Relaxed structures: Ti3Nb3Al2C4

The amount of Sc in Ti3Nb3Al2C4 was varied, by putting it in place of one Ti atom (site 2 of 3) in cells of 36 and 24 atoms. In each cell the atoms and the lattice relaxed.

Ti3Nb3Al2C4 (P3m1), relaxed in r2SCAN (VASP):
{"group": "P3m1", "cell": {"a": 3.108, "c": 18.769}, "sites": [["Al", "1a", 0, 0, 0.25], ["Al", "1a", 0, 0, 0.7536], ["C", "1b", "1/3", "2/3", 0.0665], ["C", "1b", "1/3", "2/3", 0.4263], ["C", "1c", "2/3", "1/3", 0.5697], ["C", "1c", "2/3", "1/3", 0.9306], ["Nb", "1a", 0, 0, 0.499], ["Nb", "1b", "1/3", "2/3", 0.6325], ["Nb", "1c", "2/3", "1/3", 0.1301], ["Ti", "1a", 0, 0, 0], ["Ti", "1b", "1/3", "2/3", 0.8736], ["Ti", "1c", "2/3", "1/3", 0.3681]]}

Ti3Nb3Al2C4 (P3m1), relaxed in PBEsol (Quantum ESPRESSO):
{"group": "P3m1", "cell": {"a": 3.089, "c": 18.622}, "sites": [["Al", "1a", 0, 0, 0.2501], ["Al", "1a", 0, 0, 0.754], ["C", "1b", "1/3", "2/3", 0.066], ["C", "1b", "1/3", "2/3", 0.4263], ["C", "1c", "2/3", "1/3", 0.5696], ["C", "1c", "2/3", "1/3", 0.9309], ["Nb", "1a", 0, 0, 0.4989], ["Nb", "1b", "1/3", "2/3", 0.6324], ["Nb", "1c", "2/3", "1/3", 0.1294], ["Ti", "1a", 0, 0, 0.9999], ["Ti", "1b", "1/3", "2/3", 0.8743], ["Ti", "1c", "2/3", "1/3", 0.3684]]}

Sc substituting for Ti (site 2 of 3) in Ti3Nb3Al2C4 (P3m1), 11.1% Sc, relaxed in r2SCAN (VASP):
{"group": "P31m", "cell": {"a": 5.402, "c": 18.859}, "sites": [["Al", "3c", 0, 0.3337, 0.7495], ["Al", "3c", 0, 0.3671, 0.2497], ["C", "1a", 0, 0, 0.5742], ["C", "1a", 0, 0, 0.9322], ["C", "2b", "1/3", "2/3", 0.5743], ["C", "2b", "1/3", "2/3", 0.9315], ["C", "3c", 0, 0.6582, 0.0664], ["C", "3c", 0, 0.669, 0.4319], ["Nb", "1a", 0, 0, 0.3671], ["Nb", "2b", "1/3", "2/3", 0.3708], ["Nb", "3c", 0, 0.3327, 0.5022], ["Nb", "3c", 0, 0.6666, 0.8686], ["Sc", "1a", 0, 0, 0.1328], ["Ti", "2b", "1/3", "2/3", 0.1224], ["Ti", "3c", 0, 0.3315, 0.998], ["Ti", "3c", 0, 0.6668, 0.6321]]}

Sc substituting for Ti (site 2 of 3) in Ti3Nb3Al2C4 (P3m1), 11.1% Sc, relaxed in PBEsol (Quantum ESPRESSO):
{"group": "P31m", "cell": {"a": 5.366, "c": 18.719}, "sites": [["Al", "3c", 0, 0.3336, 0.7494], ["Al", "3c", 0, 0.3608, 0.2492], ["C", "1a", 0, 0, 0.5743], ["C", "1a", 0, 0, 0.9325], ["C", "2b", "1/3", "2/3", 0.5744], ["C", "2b", "1/3", "2/3", 0.9319], ["C", "3c", 0, 0.6589, 0.0661], ["C", "3c", 0, 0.6687, 0.4321], ["Nb", "1a", 0, 0, 0.3679], ["Nb", "2b", "1/3", "2/3", 0.3709], ["Nb", "3c", 0, 0.3329, 0.5024], ["Nb", "3c", 0, 0.6666, 0.8692], ["Sc", "1a", 0, 0, 0.1314], ["Ti", "2b", "1/3", "2/3", 0.1222], ["Ti", "3c", 0, 0.3315, 0.9981], ["Ti", "3c", 0, 0.6668, 0.6318]]}

Sc substituting for Ti (site 2 of 3) in Ti3Nb3Al2C4 (P3m1), 16.7% Sc, relaxed in r2SCAN (VASP):
24
Lattice="3.1215 0 0 -1.5608 2.7033 0 0 0 37.896" pbc="T T T"
C 0 1.802 1.204
Nb 1.561 0.901 2.39
Al 0 0 4.638
Ti 1.561 0.901 6.851
C 0 1.802 7.94
Nb 0 0 9.297
C 1.561 0.901 10.63
Nb 0 1.802 11.794
Al 0 0 14.083
Sc 0 1.802 16.596
C 1.561 0.901 17.866
Ti 0 0 19.088
C 0 1.802 20.385
Nb 1.561 0.901 21.571
Al 0 0 23.808
Ti 1.561 0.901 26.037
C 0 1.802 27.118
Nb 0 0 28.484
C 1.561 0.901 29.804
Nb 0 1.802 30.978
Al 0 0 33.24
Ti 0 1.802 35.489
C 1.561 0.901 36.554
Ti 0 0 37.854

Sc substituting for Ti (site 2 of 3) in Ti3Nb3Al2C4 (P3m1), 16.7% Sc, relaxed in PBEsol (Quantum ESPRESSO):
24
Lattice="3.1001 0 0 -1.5501 2.6848 0 0 0 37.6148" pbc="T T T"
C 0 1.79 1.186
Nb 1.55 0.895 2.359
Al 0 0 4.604
Ti 1.55 0.895 6.803
C 0 1.79 7.88
Nb 0 0 9.223
C 1.55 0.895 10.547
Nb 0 1.79 11.704
Al 0 0 13.989
Sc 0 1.79 16.486
C 1.55 0.895 17.735
Ti 0 0 18.95
C 0 1.79 20.225
Nb 1.55 0.895 21.403
Al 0 0 23.635
Ti 1.55 0.895 25.848
C 0 1.79 26.916
Nb 0 0 28.269
C 1.55 0.895 29.581
Nb 0 1.79 30.746
Al 0 0 33.002
Ti 0 1.79 35.237
C 1.55 0.895 36.288
Ti 0 0 37.57
